Relaxed structures: KNbO3

In KNbO3, one Nb atom in 9 was replaced by Ta or Ir. All runs used one cell of 45 atoms, in which the atoms and the lattice relaxed.

Ta substituting for Nb in KNbO3 (R3m), 1 in 9, relaxed in PBEsol:
{"group": "R3", "cell": {"a": 9.795, "c": 20.829}, "sites": [["K", "3a", 0, 0, 0.1683], ["K", "3a", 0, 0, 0.5019], ["K", "3a", 0, 0, 0.8349], ["K", "9b", 0.0003, 0.6669, 0.6125], ["K", "9b", 0.0007, 0.3336, 0.7238], ["Nb", "3a", 0, 0, 0.6645], ["Nb", "3a", 0, 0, 0.998], ["Nb", "9b", 0.0007, 0.6669, 0.4427], ["Nb", "9b", 0.0012, 0.3345, 0.8872], ["O", "9b", 0.0001, 0.4993, 0.1731], ["O", "9b", 0.0002, 0.1663, 0.6175], ["O", "9b", 0.0003, 0.5001, 0.5061], ["O", "9b", 0.0003, 0.834, 0.3949], ["O", "9b", 0.0004, 0.8325, 0.0621], ["O", "9b", 0.1661, 0.0001, 0.9509], ["O", "9b", 0.1664, 0.3338, 0.1729], ["O", "9b", 0.1665, 0.6674, 0.3953], ["O", "9b", 0.1667, 0.0001, 0.2839], ["Ta", "3a", 0, 0, 0.3325]]}

Ir substituting for Nb in KNbO3 (R3m), 1 in 9, spin-polarized, relaxed in PBEsol:
{"group": "R3", "cell": {"a": 9.742, "c": 20.668}, "sites": [["Ir", "3a", 0, 0, 0.3367], ["K", "3a", 0, 0, 0.1699], ["K", "3a", 0, 0, 0.5028], ["K", "3a", 0, 0, 0.836], ["K", "9b", 0.0001, 0.6673, 0.2807], ["K", "9b", 0.0007, 0.3336, 0.0583], ["Nb", "3a", 0, 0, 0.0007], ["Nb", "3a", 0, 0, 0.667], ["Nb", "9b", 0.0014, 0.668, 0.4454], ["Nb", "9b", 0.0035, 0.3367, 0.8904], ["O", "9b", 0.0006, 0.1668, 0.9501], ["O", "9b", 0.0008, 0.5024, 0.5045], ["O", "9b", 0.0009, 0.4974, 0.1719], ["O", "9b", 0.0009, 0.8364, 0.392], ["O", "9b", 0.0012, 0.8325, 0.0611], ["O", "9b", 0.1636, 0.0004, 0.2823], ["O", "9b", 0.1662, 0.4995, 0.2831], ["O", "9b", 0.1674, 0.8324, 0.1716], ["O", "9b", 0.1675, 0.6688, 0.3939]]}
